Relaxed structures: HfFe4Al8

The amount of Mn in HfFe4Al8 was varied, by putting it in place of one Fe atom in cells of 52 and 13 atoms. In each cell the atoms and the lattice relaxed.

HfFe4Al8 (I4/mmm), spin-polarized, relaxed in r2SCAN (our DFT code):
{"group": "I4/mmm", "cell": {"a": 8.569, "c": 4.942}, "sites": [["Al", "8i", 0, 0.3385, 0], ["Al", "8j", 0, 0.2156, 0.5], ["Fe", "8f", 0.25, 0.25, 0.25], ["Hf", "2a", 0, 0, 0]]}

HfFe4Al8 (I4/mmm), spin-polarized, relaxed in N12 (VASP):
{"group": "I4/mmm", "cell": {"a": 8.479, "c": 4.958}, "sites": [["Al", "8i", 0, 0.3347, 0], ["Al", "8j", 0, 0.2173, 0.5], ["Fe", "8f", 0.25, 0.25, 0.25], ["Hf", "2a", 0, 0, 0]]}

Mn substituting for Fe in HfFe4Al8 (I4/mmm), 6.25% Mn, spin-polarized, relaxed in r2SCAN (our DFT code):
{"group": "C2/m", "cell": {"a": 15.645, "b": 12.136, "c": 9.904, "beta": 129.14}, "sites": [["Al", "8j", 0.0809, 0.3307, 0.9567], ["Al", "8j", 0.081, 0.3301, 0.4558], ["Al", "8j", 0.0812, 0.1688, 0.7062], ["Al", "8j", 0.0815, 0.1686, 0.2066], ["Al", "8j", 0.142, 0.3922, 0.2673], ["Al", "8j", 0.142, 0.1077, 0.0169], ["Al", "8j", 0.1425, 0.3917, 0.7687], ["Al", "8j", 0.1426, 0.1076, 0.5176], ["Fe", "2a", 0, 0, 0], ["Fe", "2b", 0, 0.5, 0], ["Fe", "2c", 0, 0, 0.5], ["Fe", "4e", 0.25, 0.25, 0], ["Fe", "4f", 0.25, 0.25, 0.5], ["Fe", "4i", 0.0002, 0, 0.2503], ["Fe", "4i", 0.0009, 0.5, 0.753], ["Fe", "8j", 0.2492, 0.2508, 0.249], ["Hf", "4i", 0.2481, 0.5, 0.624], ["Hf", "4i", 0.2495, 0.5, 0.1251], ["Mn", "2d", 0, 0.5, 0.5]]}

Mn substituting for Fe in HfFe4Al8 (I4/mmm), 6.25% Mn, spin-polarized, relaxed in PBEsol (our DFT code):
{"group": "C2/m", "cell": {"a": 15.526, "b": 12.014, "c": 9.864, "beta": 129.33}, "sites": [["Al", "8j", 0.0813, 0.1687, 0.457], ["Al", "8j", 0.0816, 0.1689, 0.9564], ["Al", "8j", 0.0817, 0.3315, 0.7068], ["Al", "8j", 0.0818, 0.3321, 0.2073], ["Al", "8j", 0.1416, 0.1082, 0.7667], ["Al", "8j", 0.1417, 0.3919, 0.5168], ["Al", "8j", 0.1419, 0.3919, 0.0169], ["Al", "8j", 0.1421, 0.1085, 0.2676], ["Fe", "2b", 0, 0.5, 0], ["Fe", "2c", 0, 0, 0.5], ["Fe", "2d", 0, 0.5, 0.5], ["Fe", "4e", 0.25, 0.25, 0], ["Fe", "4f", 0.25, 0.25, 0.5], ["Fe", "4i", 0.0003, 0.5, 0.75], ["Fe", "4i", 0.0006, 0, 0.2516], ["Fe", "8j", 0.2497, 0.2494, 0.7496], ["Hf", "4i", 0.2489, 0, 0.1243], ["Hf", "4i", 0.2494, 0, 0.6248], ["Mn", "2a", 0, 0, 0]]}

Mn substituting for Fe in HfFe4Al8 (I4/mmm), 25% Mn, spin-polarized, relaxed in r2SCAN (our DFT code):
{"group": "C2/m", "cell": {"a": 4.982, "b": 12.158, "c": 6.539, "beta": 111.83}, "sites": [["Al", "8j", 0.1054, 0.3914, 0.216], ["Al", "8j", 0.1668, 0.1695, 0.3365], ["Fe", "2d", 0, 0.5, 0.5], ["Fe", "4e", 0.25, 0.25, 0], ["Hf", "2a", 0, 0, 0], ["Mn", "2c", 0, 0, 0.5]]}

Mn substituting for Fe in HfFe4Al8 (I4/mmm), 25% Mn, spin-polarized, relaxed in PBEsol (our DFT code):
{"group": "C2/m", "cell": {"a": 4.959, "b": 12.033, "c": 6.483, "beta": 112.02}, "sites": [["Al", "8j", 0.1068, 0.3916, 0.2162], ["Al", "8j", 0.1659, 0.1681, 0.3351], ["Fe", "2d", 0, 0.5, 0.5], ["Fe", "4e", 0.25, 0.25, 0], ["Hf", "2a", 0, 0, 0], ["Mn", "2c", 0, 0, 0.5]]}

Mn substituting for Fe in HfFe4Al8 (I4/mmm), 25% Mn, spin-polarized, relaxed in N12 (VASP):
{"group": "C2/m", "cell": {"a": 4.993, "b": 12.008, "c": 6.479, "beta": 112.23}, "sites": [["Al", "8j", 0.1079, 0.391, 0.2174], ["Al", "8j", 0.1641, 0.1665, 0.3322], ["Fe", "2d", 0, 0.5, 0.5], ["Fe", "4e", 0.25, 0.25, 0], ["Hf", "2a", 0, 0, 0], ["Mn", "2c", 0, 0, 0.5]]}
